Relaxed structures: PtInF6

In PtInF6, one In atom in 4 was replaced by Zn, Ge or Sn. All runs used one cell of 32 atoms, in which the atoms and the lattice relaxed.

PtInF6 (C2/m), relaxed in rVV10:
{"group": "C2/m", "cell": {"a": 5.413, "b": 8.257, "c": 5.361, "beta": 104.2}, "sites": [["F", "4i", 0.2249, 0.5, 0.243], ["F", "8j", 0.2204, 0.1589, 0.2437], ["In", "2d", 0, 0.5, 0.5], ["Pt", "2a", 0, 0, 0]]}

PtInF6 (C2/m), relaxed in HSE06+D3(BJ):
{"group": "C2/m", "cell": {"a": 5.317, "b": 8.395, "c": 5.29, "beta": 104.56}, "sites": [["F", "4i", 0.2315, 0.5, 0.2523], ["F", "8j", 0.2253, 0.1516, 0.24], ["In", "2d", 0, 0.5, 0.5], ["Pt", "2a", 0, 0, 0]]}

Zn substituting for In in PtInF6 (C2/m), 1 in 4, relaxed in rVV10:
{"group": "C2/m", "cell": {"a": 12.914, "b": 8.239, "c": 10.625, "beta": 127.05}, "sites": [["F", "4i", 0.0567, 0, 0.6917], ["F", "4i", 0.0789, 0.5, 0.2039], ["F", "4i", 0.1729, 0, 0.0371], ["F", "4i", 0.1813, 0.5, 0.548], ["F", "8j", 0.069, 0.3439, 0.689], ["F", "8j", 0.0845, 0.1592, 0.2112], ["F", "8j", 0.175, 0.3409, 0.0402], ["F", "8j", 0.1769, 0.1581, 0.5508], ["In", "2a", 0, 0, 0], ["In", "4i", 0.2456, 0, 0.7567], ["Pt", "4i", 0.1196, 0.5, 0.8628], ["Pt", "4i", 0.1333, 0, 0.3818], ["Zn", "2d", 0, 0.5, 0.5]]}

Ge substituting for In in PtInF6 (C2/m), 1 in 4, relaxed in rVV10:
{"group": "C2/m", "cell": {"a": 13.26, "b": 8.227, "c": 10.527, "beta": 126.6}, "sites": [["F", "4i", 0.0653, 0.5, 0.191], ["F", "4i", 0.0949, 0, 0.7283], ["F", "4i", 0.1457, 0.5, 0.5299], ["F", "4i", 0.1878, 0, 0.0815], ["F", "8j", 0.0655, 0.1603, 0.1994], ["F", "8j", 0.0662, 0.3451, 0.6744], ["F", "8j", 0.1683, 0.3413, 0.0312], ["F", "8j", 0.1869, 0.16, 0.5548], ["Ge", "2d", 0, 0.5, 0.5], ["In", "2a", 0, 0, 0], ["In", "4i", 0.241, 0.5, 0.2425], ["Pt", "4i", 0.1215, 0.5, 0.86], ["Pt", "4i", 0.1257, 0, 0.3774]]}

Ge substituting for In in PtInF6 (C2/m), 1 in 4, relaxed in r2SCAN+D3(BJ):
{"group": "C2/m", "cell": {"a": 12.97, "b": 8.2, "c": 10.134, "beta": 124.61}, "sites": [["F", "4i", 0.058, 0.5, 0.1849], ["F", "4i", 0.1084, 0, 0.7478], ["F", "4i", 0.1348, 0.5, 0.5071], ["F", "4i", 0.1914, 0, 0.0905], ["F", "8j", 0.0582, 0.1578, 0.1956], ["F", "8j", 0.0709, 0.3485, 0.6718], ["F", "8j", 0.1655, 0.3441, 0.0291], ["F", "8j", 0.1922, 0.1571, 0.5575], ["Ge", "2d", 0, 0.5, 0.5], ["In", "2a", 0, 0, 0], ["In", "4i", 0.2355, 0.5, 0.2416], ["Pt", "4i", 0.1236, 0.5, 0.859], ["Pt", "4i", 0.1236, 0, 0.3768]]}

Ge substituting for In in PtInF6 (C2/m), 1 in 4, relaxed in HSE06+D3(BJ) (doubtful: it relaxed to a cell whose proportions differ from the given one's by over 8%):
{"group": "C2/m", "cell": {"a": 12.859, "b": 8.326, "c": 9.951, "beta": 122.67}, "sites": [["F", "4i", 0.0517, 0, 0.6837], ["F", "4i", 0.1221, 0.5, 0.2691], ["F", "4i", 0.1295, 0, 0.9957], ["F", "4i", 0.2005, 0.5, 0.594], ["F", "8j", 0.0574, 0.3457, 0.6922], ["F", "8j", 0.0733, 0.1474, 0.1739], ["F", "8j", 0.1606, 0.1517, 0.5262], ["F", "8j", 0.1937, 0.3465, 0.0577], ["Ge", "2a", 0, 0, 0], ["In", "2d", 0, 0.5, 0.5], ["In", "4i", 0.233, 0, 0.7448], ["Pt", "4i", 0.1233, 0, 0.359], ["Pt", "4i", 0.1235, 0.5, 0.8757]]}

Sn substituting for In in PtInF6 (C2/m), 1 in 4, relaxed in rVV10:
{"group": "C2/m", "cell": {"a": 13.109, "b": 8.243, "c": 10.794, "beta": 126.75}, "sites": [["F", "4i", 0.072, 0, 0.698], ["F", "4i", 0.0776, 0.5, 0.2141], ["F", "4i", 0.171, 0, 0.0336], ["F", "4i", 0.1854, 0.5, 0.5559], ["F", "8j", 0.0779, 0.1584, 0.2053], ["F", "8j", 0.0838, 0.3379, 0.7181], ["F", "8j", 0.1709, 0.1588, 0.5427], ["F", "8j", 0.1729, 0.3407, 0.0513], ["In", "2a", 0, 0, 0], ["In", "4i", 0.2492, 0, 0.7472], ["Pt", "4i", 0.1235, 0, 0.3736], ["Pt", "4i", 0.1275, 0.5, 0.8823], ["Sn", "2d", 0, 0.5, 0.5]]}

Sn substituting for In in PtInF6 (C2/m), 1 in 4, relaxed in r2SCAN+D3(BJ):
{"group": "C2/m", "cell": {"a": 13.168, "b": 8.242, "c": 10.465, "beta": 126.73}, "sites": [["F", "4i", 0.0656, 0.5, 0.1921], ["F", "4i", 0.0965, 0, 0.7241], ["F", "4i", 0.1569, 0.5, 0.5288], ["F", "4i", 0.184, 0, 0.0752], ["F", "8j", 0.0627, 0.1566, 0.1969], ["F", "8j", 0.0753, 0.3446, 0.693], ["F", "8j", 0.1705, 0.3443, 0.0406], ["F", "8j", 0.181, 0.1569, 0.5501], ["In", "2a", 0, 0, 0], ["In", "4i", 0.241, 0.5, 0.2479], ["Pt", "4i", 0.1201, 0, 0.3732], ["Pt", "4i", 0.1267, 0.5, 0.8722], ["Sn", "2d", 0, 0.5, 0.5]]}

Sn substituting for In in PtInF6 (C2/m), 1 in 4, relaxed in HSE06+D3(BJ) (doubtful: it relaxed to a cell whose proportions differ from the given one's by over 8%):
{"group": "C2/m", "cell": {"a": 12.735, "b": 8.218, "c": 10.261, "beta": 121.79}, "sites": [["F", "4i", 0.0537, 0, 0.6768], ["F", "4i", 0.1097, 0.5, 0.2643], ["F", "4i", 0.1487, 0, 0.9919], ["F", "4i", 0.2165, 0.5, 0.5832], ["F", "8j", 0.0797, 0.1527, 0.2095], ["F", "8j", 0.0889, 0.3399, 0.7272], ["F", "8j", 0.1591, 0.1533, 0.5358], ["F", "8j", 0.18, 0.3445, 0.0622], ["In", "2a", 0, 0, 0], ["In", "4i", 0.2406, 0, 0.7464], ["Pt", "4i", 0.118, 0, 0.3716], ["Pt", "4i", 0.1294, 0.5, 0.8887], ["Sn", "2d", 0, 0.5, 0.5]]}
